Computed properties of Mg2HgZn2O5 (R3m)

This crystal was derived from Mg2CdZn2O5 (R3m; itself made from ZnO by substitution) by replacing Cd by Hg.

Method
The geometry is from PBE (VASP, 520 eV cutoff) under symmetry constraints. Single-point runs followed with r2SCAN (Quantum ESPRESSO). Values from the machine-learned potential MACE-MPA-0 follow a separate relaxation.

Computing times, on virtual CPUs of a shared server
Method | k-points | One run
PBE (VASP) | 9×9×9 | not given
r2SCAN (Quantum ESPRESSO) | 9×9×9 | 30 min on 16 CPUs
MACE-MPA-0 | n/a | under 1 s on 1 CPU
One run is the wall time to compute the 10-atom cell from scratch, at fixed geometry with those k-points, plus any analysis of its bands, orbitals and charges, which differs between methods.

Spin-orbit coupling is left out of the properties listed below, though the crystal holds Hg.

Structure
data_Mg2HgZn2O5
_symmetry_space_group_name_H-M 'R3m'
_symmetry_Int_Tables_number 160
_cell_length_a 3.319
_cell_length_b 3.319
_cell_length_c 41.817
_cell_angle_alpha 90
_cell_angle_beta 90
_cell_angle_gamma 120
loop_
_atom_site_label
_atom_site_fract_x
_atom_site_fract_y
_atom_site_fract_z
O1 0 0 0.3587
O2 0 0 0.7539
O3 0 0 0.1507
O4 0 0 0.5478
O5 0 0 0.942
Mg1 0 0 0.4058
Mg2 0 0 0.5953
Zn1 0 0 0.8014
Zn2 0 0 0.1983
Hg1 0 0 0.9962

Mg has 4 O at 1.97 to 2.01 Å; Zn has 4 O at 1.99 to 2.03 Å; Hg has 4 O at 2.26 to 2.27 Å.

Properties
Method | Band gap (eV) | Formation energy (eV/atom) | Volume per atom (Å³) | Bulk modulus (GPa)
PBE | 0.11 | −1.636 | 13.30 | n/a
MACE-MPA-0 | n/a | −1.767 | 13.35 | 106
r2SCAN | 0.34 | n/a | n/a | n/a

The PBE gap is so narrow that the bands may be crossed or inverted. mBJ in the program VASP has no result, as it failed a test of convergence.

Stability
At 0 K, MACE-MPA-0 finds no imaginary vibration in a supercell of 40 atoms.